Relaxed structures: ZrTiNi6

In ZrTiNi6, every Zr atom was replaced by V, Zn or Hf. Each began in the structure of ZrTiNi6, and the atoms and the lattice relaxed within its symmetry.

ZrTiNi6 (Cmmm), relaxed in LDA (VASP):
{"group": "Cmmm", "cell": {"a": 5.071, "b": 7.22, "c": 5.097}, "sites": [["Ni", "2b", 0, 0.5, 0], ["Ni", "2d", 0, 0, 0.5], ["Ni", "8m", 0.25, 0.25, 0.2604], ["Ti", "2c", 0, 0.5, 0.5], ["Zr", "2a", 0, 0, 0]]}

ZrTiNi6 (Cmmm), relaxed in SOGGA (VASP):
{"group": "Cmmm", "cell": {"a": 5.109, "b": 7.28, "c": 5.131}, "sites": [["Ni", "2b", 0, 0.5, 0], ["Ni", "2d", 0, 0, 0.5], ["Ni", "8m", 0.25, 0.25, 0.2598], ["Ti", "2c", 0, 0.5, 0.5], ["Zr", "2a", 0, 0, 0]]}

ZrTiNi6 (Cmmm), relaxed in HISS (our DFT code):
{"group": "Cmmm", "cell": {"a": 5.122, "b": 7.279, "c": 5.139}, "sites": [["Ni", "2b", 0, 0.5, 0], ["Ni", "2d", 0, 0, 0.5], ["Ni", "8m", 0.25, 0.25, 0.2596], ["Ti", "2c", 0, 0.5, 0.5], ["Zr", "2a", 0, 0, 0]]}

ZrTiNi6 (Cmmm), relaxed in vdW-DF (SIESTA):
{"group": "Cmmm", "cell": {"a": 5.251, "b": 7.462, "c": 5.286}, "sites": [["Ni", "2b", 0, 0.5, 0], ["Ni", "2d", 0, 0, 0.5], ["Ni", "8m", 0.25, 0.25, 0.26], ["Ti", "2c", 0, 0.5, 0.5], ["Zr", "2a", 0, 0, 0]]}

TiVNi6 (Cmmm), relaxed in PBEsol (our DFT code):
{"group": "Cmmm", "cell": {"a": 4.965, "b": 7.156, "c": 4.971}, "sites": [["Ni", "2b", 0, 0.5, 0], ["Ni", "2d", 0, 0, 0.5], ["Ni", "8m", 0.25, 0.25, 0.2459], ["Ti", "2c", 0, 0.5, 0.5], ["V", "2a", 0, 0, 0]]}

TiVNi6 (Cmmm), relaxed in SOGGA (VASP):
{"group": "Cmmm", "cell": {"a": 4.953, "b": 7.138, "c": 4.958}, "sites": [["Ni", "2b", 0, 0.5, 0], ["Ni", "2d", 0, 0, 0.5], ["Ni", "8m", 0.25, 0.25, 0.246], ["Ti", "2c", 0, 0.5, 0.5], ["V", "2a", 0, 0, 0]]}

TiVNi6 (Cmmm), relaxed in r2SCAN+rVV10 (our DFT code):
{"group": "Cmmm", "cell": {"a": 4.963, "b": 7.166, "c": 4.969}, "sites": [["Ni", "2b", 0, 0.5, 0], ["Ni", "2d", 0, 0, 0.5], ["Ni", "8m", 0.25, 0.25, 0.2457], ["Ti", "2c", 0, 0.5, 0.5], ["V", "2a", 0, 0, 0]]}

TiVNi6 (Cmmm), relaxed in HISS (our DFT code):
{"group": "Cmmm", "cell": {"a": 4.943, "b": 7.127, "c": 4.955}, "sites": [["Ni", "2b", 0, 0.5, 0], ["Ni", "2d", 0, 0, 0.5], ["Ni", "8m", 0.25, 0.25, 0.2454], ["Ti", "2c", 0, 0.5, 0.5], ["V", "2a", 0, 0, 0]]}

TiZnNi6 (Cmmm), relaxed in PBEsol (our DFT code):
{"group": "Cmmm", "cell": {"a": 5.07, "b": 6.941, "c": 5.058}, "sites": [["Ni", "2b", 0, 0.5, 0], ["Ni", "2d", 0, 0, 0.5], ["Ni", "8m", 0.25, 0.25, 0.2475], ["Ti", "2c", 0, 0.5, 0.5], ["Zn", "2a", 0, 0, 0]]}

TiZnNi6 (Cmmm), relaxed in SOGGA (VASP):
{"group": "Cmmm", "cell": {"a": 5.061, "b": 6.916, "c": 5.049}, "sites": [["Ni", "2b", 0, 0.5, 0], ["Ni", "2d", 0, 0, 0.5], ["Ni", "8m", 0.25, 0.25, 0.2475], ["Ti", "2c", 0, 0.5, 0.5], ["Zn", "2a", 0, 0, 0]]}

TiZnNi6 (Cmmm), relaxed in r2SCAN+rVV10 (our DFT code):
{"group": "Cmmm", "cell": {"a": 5.067, "b": 6.944, "c": 5.055}, "sites": [["Ni", "2b", 0, 0.5, 0], ["Ni", "2d", 0, 0, 0.5], ["Ni", "8m", 0.25, 0.25, 0.2469], ["Ti", "2c", 0, 0.5, 0.5], ["Zn", "2a", 0, 0, 0]]}

TiZnNi6 (Cmmm), relaxed in HISS (our DFT code):
{"group": "Cmmm", "cell": {"a": 5.184, "b": 6.677, "c": 5.152}, "sites": [["Ni", "2b", 0, 0.5, 0], ["Ni", "2d", 0, 0, 0.5], ["Ni", "8m", 0.25, 0.25, 0.2491], ["Ti", "2c", 0, 0.5, 0.5], ["Zn", "2a", 0, 0, 0]]}

HfTiNi6 (Cmmm), relaxed in PBEsol (our DFT code):
{"group": "Cmmm", "cell": {"a": 5.113, "b": 7.287, "c": 5.128}, "sites": [["Hf", "2a", 0, 0, 0], ["Ni", "2b", 0, 0.5, 0], ["Ni", "2d", 0, 0, 0.5], ["Ni", "8m", 0.25, 0.25, 0.2586], ["Ti", "2c", 0, 0.5, 0.5]]}

HfTiNi6 (Cmmm), relaxed in LDA (VASP):
{"group": "Cmmm", "cell": {"a": 5.057, "b": 7.205, "c": 5.071}, "sites": [["Hf", "2a", 0, 0, 0], ["Ni", "2b", 0, 0.5, 0], ["Ni", "2d", 0, 0, 0.5], ["Ni", "8m", 0.25, 0.25, 0.2583], ["Ti", "2c", 0, 0.5, 0.5]]}

HfTiNi6 (Cmmm), relaxed in SOGGA (VASP):
{"group": "Cmmm", "cell": {"a": 5.097, "b": 7.264, "c": 5.11}, "sites": [["Hf", "2a", 0, 0, 0], ["Ni", "2b", 0, 0.5, 0], ["Ni", "2d", 0, 0, 0.5], ["Ni", "8m", 0.25, 0.25, 0.2581], ["Ti", "2c", 0, 0.5, 0.5]]}

HfTiNi6 (Cmmm), relaxed in r2SCAN+rVV10 (our DFT code):
{"group": "Cmmm", "cell": {"a": 5.11, "b": 7.304, "c": 5.125}, "sites": [["Hf", "2a", 0, 0, 0], ["Ni", "2b", 0, 0.5, 0], ["Ni", "2d", 0, 0, 0.5], ["Ni", "8m", 0.25, 0.25, 0.2585], ["Ti", "2c", 0, 0.5, 0.5]]}

HfTiNi6 (Cmmm), relaxed in HSE06 (our DFT code):
{"group": "Cmmm", "cell": {"a": 5.135, "b": 7.308, "c": 5.146}, "sites": [["Hf", "2a", 0, 0, 0], ["Ni", "2b", 0, 0.5, 0], ["Ni", "2d", 0, 0, 0.5], ["Ni", "8m", 0.25, 0.25, 0.2586], ["Ti", "2c", 0, 0.5, 0.5]]}

HfTiNi6 (Cmmm), relaxed in HISS (our DFT code):
{"group": "Cmmm", "cell": {"a": 5.125, "b": 7.244, "c": 5.136}, "sites": [["Hf", "2a", 0, 0, 0], ["Ni", "2b", 0, 0.5, 0], ["Ni", "2d", 0, 0, 0.5], ["Ni", "8m", 0.25, 0.25, 0.2586], ["Ti", "2c", 0, 0.5, 0.5]]}

HfTiNi6 (Cmmm), relaxed in vdW-DF (SIESTA):
{"group": "Cmmm", "cell": {"a": 5.243, "b": 7.444, "c": 5.272}, "sites": [["Hf", "2a", 0, 0, 0], ["Ni", "2b", 0, 0.5, 0], ["Ni", "2d", 0, 0, 0.5], ["Ni", "8m", 0.25, 0.25, 0.2589], ["Ti", "2c", 0, 0.5, 0.5]]}

TiZnNi6 (Cmmm), held on the lattice of ZrTiNi6, spin-polarized, relaxed in r2SCAN (our DFT code):
{"group": "Cmmm", "cell": {"a": 5.14, "b": 7.343, "c": 5.164}, "sites": [["Ni", "2b", 0, 0.5, 0], ["Ni", "2d", 0, 0, 0.5], ["Ni", "8m", 0.25, 0.25, 0.2491], ["Ti", "2c", 0, 0.5, 0.5], ["Zn", "2a", 0, 0, 0]]}

TiZnNi6 (Cmmm), held on the lattice of ZrTiNi6, spin-polarized, relaxed in PBEsol (our DFT code):
{"group": "Cmmm", "cell": {"a": 5.121, "b": 7.301, "c": 5.144}, "sites": [["Ni", "2b", 0, 0.5, 0], ["Ni", "2d", 0, 0, 0.5], ["Ni", "8m", 0.25, 0.25, 0.2484], ["Ti", "2c", 0, 0.5, 0.5], ["Zn", "2a", 0, 0, 0]]}

TiZnNi6 (Cmmm), held on the lattice of ZrTiNi6, spin-polarized, relaxed in SOGGA (VASP):
{"group": "Cmmm", "cell": {"a": 5.109, "b": 7.28, "c": 5.131}, "sites": [["Ni", "2b", 0, 0.5, 0], ["Ni", "2d", 0, 0, 0.5], ["Ni", "8m", 0.25, 0.25, 0.2483], ["Ti", "2c", 0, 0.5, 0.5], ["Zn", "2a", 0, 0, 0]]}

TiZnNi6 (Cmmm), held on the lattice of ZrTiNi6, spin-polarized, relaxed in r2SCAN+rVV10 (our DFT code):
{"group": "Cmmm", "cell": {"a": 5.122, "b": 7.322, "c": 5.146}, "sites": [["Ni", "2b", 0, 0.5, 0], ["Ni", "2d", 0, 0, 0.5], ["Ni", "8m", 0.25, 0.25, 0.2485], ["Ti", "2c", 0, 0.5, 0.5], ["Zn", "2a", 0, 0, 0]]}
